Relaxed structures: Au5NiAs

In Au5NiAs, every As atom was replaced by P, Sb or Bi. Each began in the structure of Au5NiAs, and the atoms and the lattice relaxed within its symmetry.

Au5NiAs (P4/mmm), relaxed in vdW-DF3-opt1 (Quantum ESPRESSO):
{"group": "P4/mmm", "cell": {"a": 3.989, "c": 7.678}, "sites": [["As", "1d", 0.5, 0.5, 0.5], ["Au", "1c", 0.5, 0.5, 0], ["Au", "4i", 0, 0.5, 0.2563], ["Ni", "1a", 0, 0, 0]]}

Au5NiAs (P4/mmm), relaxed in LDA (VASP):
{"group": "P4/mmm", "cell": {"a": 3.936, "c": 7.636}, "sites": [["As", "1d", 0.5, 0.5, 0.5], ["Au", "1c", 0.5, 0.5, 0], ["Au", "4i", 0, 0.5, 0.2561], ["Ni", "1a", 0, 0, 0]]}

Au5NiAs (P4/mmm), relaxed in HISS (our DFT code) (doubtful: it relaxed to a cell whose proportions differ from the given one's by over 8%):
{"group": "P4/mmm", "cell": {"a": 4.174, "c": 7.079}, "sites": [["As", "1d", 0.5, 0.5, 0.5], ["Au", "1c", 0.5, 0.5, 0], ["Au", "4i", 0, 0.5, 0.2608], ["Ni", "1a", 0, 0, 0]]}

Au5NiAs (P4/mmm), relaxed in HSE06 (our DFT code):
{"group": "P4/mmm", "cell": {"a": 4.147, "c": 7.223}, "sites": [["As", "1d", 0.5, 0.5, 0.5], ["Au", "1c", 0.5, 0.5, 0], ["Au", "4i", 0, 0.5, 0.2594], ["Ni", "1a", 0, 0, 0]]}

Au5NiP (P4/mmm), relaxed in PBEsol (our DFT code):
{"group": "P4/mmm", "cell": {"a": 4.036, "c": 7.076}, "sites": [["Au", "1c", 0.5, 0.5, 0], ["Au", "4i", 0, 0.5, 0.273], ["Ni", "1a", 0, 0, 0], ["P", "1d", 0.5, 0.5, 0.5]]}

Au5NiP (P4/mmm), relaxed in vdW-DF3-opt1 (Quantum ESPRESSO):
{"group": "P4/mmm", "cell": {"a": 4.043, "c": 7.171}, "sites": [["Au", "1c", 0.5, 0.5, 0], ["Au", "4i", 0, 0.5, 0.2704], ["Ni", "1a", 0, 0, 0], ["P", "1d", 0.5, 0.5, 0.5]]}

Au5NiP (P4/mmm), relaxed in LDA (VASP):
{"group": "P4/mmm", "cell": {"a": 3.996, "c": 7.079}, "sites": [["Au", "1c", 0.5, 0.5, 0], ["Au", "4i", 0, 0.5, 0.2716], ["Ni", "1a", 0, 0, 0], ["P", "1d", 0.5, 0.5, 0.5]]}

Au5NiP (P4/mmm), relaxed in HSE06 (our DFT code):
{"group": "P4/mmm", "cell": {"a": 4.167, "c": 6.831}, "sites": [["Au", "1c", 0.5, 0.5, 0], ["Au", "4i", 0, 0.5, 0.2744], ["Ni", "1a", 0, 0, 0], ["P", "1d", 0.5, 0.5, 0.5]]}

Au5NiSb (P4/mmm), relaxed in PBEsol (our DFT code):
{"group": "P4/mmm", "cell": {"a": 3.967, "c": 8.106}, "sites": [["Au", "1c", 0.5, 0.5, 0], ["Au", "4i", 0, 0.5, 0.2435], ["Ni", "1a", 0, 0, 0], ["Sb", "1d", 0.5, 0.5, 0.5]]}

Au5NiSb (P4/mmm), relaxed in vdW-DF3-opt1 (Quantum ESPRESSO):
{"group": "P4/mmm", "cell": {"a": 3.978, "c": 8.162}, "sites": [["Au", "1c", 0.5, 0.5, 0], ["Au", "4i", 0, 0.5, 0.2429], ["Ni", "1a", 0, 0, 0], ["Sb", "1d", 0.5, 0.5, 0.5]]}

Au5NiSb (P4/mmm), relaxed in LDA (VASP):
{"group": "P4/mmm", "cell": {"a": 3.931, "c": 8.077}, "sites": [["Au", "1c", 0.5, 0.5, 0], ["Au", "4i", 0, 0.5, 0.2431], ["Ni", "1a", 0, 0, 0], ["Sb", "1d", 0.5, 0.5, 0.5]]}

Au5NiSb (P4/mmm), relaxed in HSE06 (our DFT code):
{"group": "P4/mmm", "cell": {"a": 3.993, "c": 8.191}, "sites": [["Au", "1c", 0.5, 0.5, 0], ["Au", "4i", 0, 0.5, 0.245], ["Ni", "1a", 0, 0, 0], ["Sb", "1d", 0.5, 0.5, 0.5]]}

Au5NiBi (P4/mmm), relaxed in PBEsol (our DFT code):
{"group": "P4/mmm", "cell": {"a": 3.932, "c": 8.535}, "sites": [["Au", "1c", 0.5, 0.5, 0], ["Au", "4i", 0, 0.5, 0.2335], ["Bi", "1d", 0.5, 0.5, 0.5], ["Ni", "1a", 0, 0, 0]]}

Au5NiBi (P4/mmm), relaxed in vdW-DF3-opt1 (Quantum ESPRESSO):
{"group": "P4/mmm", "cell": {"a": 3.948, "c": 8.566}, "sites": [["Au", "1c", 0.5, 0.5, 0], ["Au", "4i", 0, 0.5, 0.2334], ["Bi", "1d", 0.5, 0.5, 0.5], ["Ni", "1a", 0, 0, 0]]}

Au5NiBi (P4/mmm), relaxed in LDA (VASP):
{"group": "P4/mmm", "cell": {"a": 3.901, "c": 8.477}, "sites": [["Au", "1c", 0.5, 0.5, 0], ["Au", "4i", 0, 0.5, 0.2335], ["Bi", "1d", 0.5, 0.5, 0.5], ["Ni", "1a", 0, 0, 0]]}

Au5NiBi (P4/mmm), relaxed in HISS (our DFT code):
{"group": "P4/mmm", "cell": {"a": 3.962, "c": 8.576}, "sites": [["Au", "1c", 0.5, 0.5, 0], ["Au", "4i", 0, 0.5, 0.2344], ["Bi", "1d", 0.5, 0.5, 0.5], ["Ni", "1a", 0, 0, 0]]}

Au5NiBi (P4/mmm), relaxed in HSE06 (our DFT code):
{"group": "P4/mmm", "cell": {"a": 3.967, "c": 8.606}, "sites": [["Au", "1c", 0.5, 0.5, 0], ["Au", "4i", 0, 0.5, 0.234], ["Bi", "1d", 0.5, 0.5, 0.5], ["Ni", "1a", 0, 0, 0]]}

Au5NiSb (P4/mmm), held on the lattice of Au5NiAs, relaxed in r2SCAN (our DFT code):
{"group": "P4/mmm", "cell": {"a": 4.044, "c": 7.588}, "sites": [["Au", "1c", 0.5, 0.5, 0], ["Au", "4i", 0, 0.5, 0.2474], ["Ni", "1a", 0, 0, 0], ["Sb", "1d", 0.5, 0.5, 0.5]]}

Au5NiSb (P4/mmm), held on the lattice of Au5NiAs, relaxed in PBEsol (our DFT code):
{"group": "P4/mmm", "cell": {"a": 3.976, "c": 7.638}, "sites": [["Au", "1c", 0.5, 0.5, 0], ["Au", "4i", 0, 0.5, 0.2474], ["Ni", "1a", 0, 0, 0], ["Sb", "1d", 0.5, 0.5, 0.5]]}

Au5NiSb (P4/mmm), held on the lattice of Au5NiAs, relaxed in vdW-DF3-opt1 (Quantum ESPRESSO):
{"group": "P4/mmm", "cell": {"a": 3.989, "c": 7.678}, "sites": [["Au", "1c", 0.5, 0.5, 0], ["Au", "4i", 0, 0.5, 0.2469], ["Ni", "1a", 0, 0, 0], ["Sb", "1d", 0.5, 0.5, 0.5]]}

Au5NiSb (P4/mmm), held on the lattice of Au5NiAs, relaxed in LDA (VASP):
{"group": "P4/mmm", "cell": {"a": 3.936, "c": 7.636}, "sites": [["Au", "1c", 0.5, 0.5, 0], ["Au", "4i", 0, 0.5, 0.247], ["Ni", "1a", 0, 0, 0], ["Sb", "1d", 0.5, 0.5, 0.5]]}

Au5NiSb (P4/mmm), held on the lattice of Au5NiAs, relaxed in HSE06 (our DFT code):
{"group": "P4/mmm", "cell": {"a": 4.147, "c": 7.222}, "sites": [["Au", "1c", 0.5, 0.5, 0], ["Au", "4i", 0, 0.5, 0.249], ["Ni", "1a", 0, 0, 0], ["Sb", "1d", 0.5, 0.5, 0.5]]}
